Crystal record: CoRh3Ni4Cu6 (Pm)

CoRh3Ni4Cu6 was built from Co2Ni2Cu3 (R-3m; itself made from Co by substitution) by replacing 75% of the Co by Rh in an ordered pattern.

How was it computed?
VASP relaxed the cell in PBEsol, with PBE PAW potentials (Co, Ni, Cu, Rh_pv), a 500 eV cutoff, Gaussian smearing of 0.1 eV. A copy was also relaxed with the machine-learned potential PET-OMat-S.

Computing times, on virtual CPUs of a shared Intel Xeon server
Method | k-points | One run
PBEsol (VASP) | 12×7×2 | 3.3 min on 16 CPUs
PET-OMat-S | n/a | under 1 s on 1 CPU
One run is the wall time to compute the 14-atom cell from scratch, at fixed geometry with those k-points, plus any analysis of its bands, orbitals and charges, which differs between methods.

Bulk CoRh3Ni4Cu6 was computed with parallel spins. At its relaxed geometry under PBEsol, one antiparallel start ends about 15 meV per magnetic atom higher, and no other order was tried.

Where are the atoms?
The crystal is monoclinic (Pm). Its primitive cell in extended XYZ format, in Å:
14
Lattice="-1.2812 2.2192 0 -3.8213 -2.2062 -0.0087 1.2991 0.75 14.4197" pbc="T T T"
Rh 0.014 1.487 10.237
Rh -1.257 -0.725 10.232
Rh -3.812 -0.722 4.156
Co -1.262 -0.728 4.196
Ni 0 0 6.193
Ni -2.513 0.029 6.173
Ni -2.529 -1.46 8.143
Ni -1.261 0.752 8.152
Cu 0.018 0.01 12.404
Cu -2.534 0.016 12.404
Cu -0.007 -0.004 0.031
Cu -2.553 0.005 0.015
Cu -2.536 -1.464 2.045
Cu -1.296 0.731 2.081

What is known of its stability?
At 0 K, PET-OMat-S finds no imaginary vibration at the zone centre. In PBEsol it is unstable against its elements.

What does the calculation predict?
Property | PBEsol | PET-OMat-S
Formation energy (eV/atom) | 0.057 | 0.050
Spin moment per atom (μB) | 0.40 | n/a
Volume per atom (Å³) | 11.64 | 12.10
Bulk modulus (GPa) | n/a | 168

It has no band gap in PBEsol, and the states at the Fermi level are mainly Ni d and Rh d.